Crystal record: Nd2InSn (P4/mmm)

This crystal was modelled from La2InGa (P4/mmm) by replacing La by Nd, then replacing Ga by Sn.

VASP relaxed the cell in PBEsol, with PBE PAW potentials (In_d, Sn_d, Nd), a 500 eV cutoff, Gaussian smearing of 0.1 eV. That geometry also served for the hybrid HSE06 (our DFT code).

Computing times, on virtual CPUs of a shared AMD EPYC server
Method | k-points | One run
PBEsol (VASP) | 10×10×5 | not given
r2SCAN (VASP) | 10×10×5 | not given
HSE06 (our DFT code) | 8×8×4 | 5 min on 6 CPUs
HISS (our DFT code) | 8×8×4 | 10 min on 6 CPUs
One run is the wall time to compute the 4-atom cell from scratch, at fixed geometry with those k-points, plus any analysis of its bands, orbitals and charges, which differs between methods.

The cell's proportions changed by 23% as it relaxed. A machine-learned potential finds that this structure, once disturbed, distorts and gains at least 23 meV per atom. PBEsol: Without U the 4f levels lie too near the Fermi level. HSE06: An open 4f shell can settle in one of several states, which need not be the lowest. HSE06 tends to make a metal's bands too wide and its moments too large, so a GGA is often nearer to measurement. The density of states is a broadened average over interpolated bands, and can be 20% or more from the value at the Fermi level itself. Bulk Nd2InSn was computed with parallel spins. At its relaxed geometry under PBEsol, one antiparallel start ends about 65 meV per magnetic atom higher, and no other order was tried.

Method | Formation energy (eV/atom) | Spin moment per atom (μB) | Volume per atom (Å³) | Density of states at E_F (states/eV per atom)
PBEsol | −0.642 | 1.90 | 27.18 | 3.69
HSE06 | n/a | 1.73 | n/a | 0.34

It has no band gap in PBEsol, and the states at the Fermi level are mainly Nd f. It has none in HSE06 or HISS either. All-electron LDA in the program FLEUR disagrees on the density of states at E_F, giving 5.29 states/eV per atom. r2SCAN in the program VASP disagrees on the volume per atom, giving 29.09 Å³. PBEsol in our DFT code has no result, as it didn't converge within the allowed steps. PBEsol+U in our DFT code has no result, as its relaxation didn't settle in 14 steps.

The crystal is tetragonal (P4/mmm). Its primitive cell in fractional coordinates:
a, b, c = 4.025, 4.025, 6.711 Å; α, β, γ = 90°, 90°, 90°
Sn 0.5 0.5 0.5
In 0.5 0.5 0
Nd 0 0 0.2568
Nd 0 0 0.7432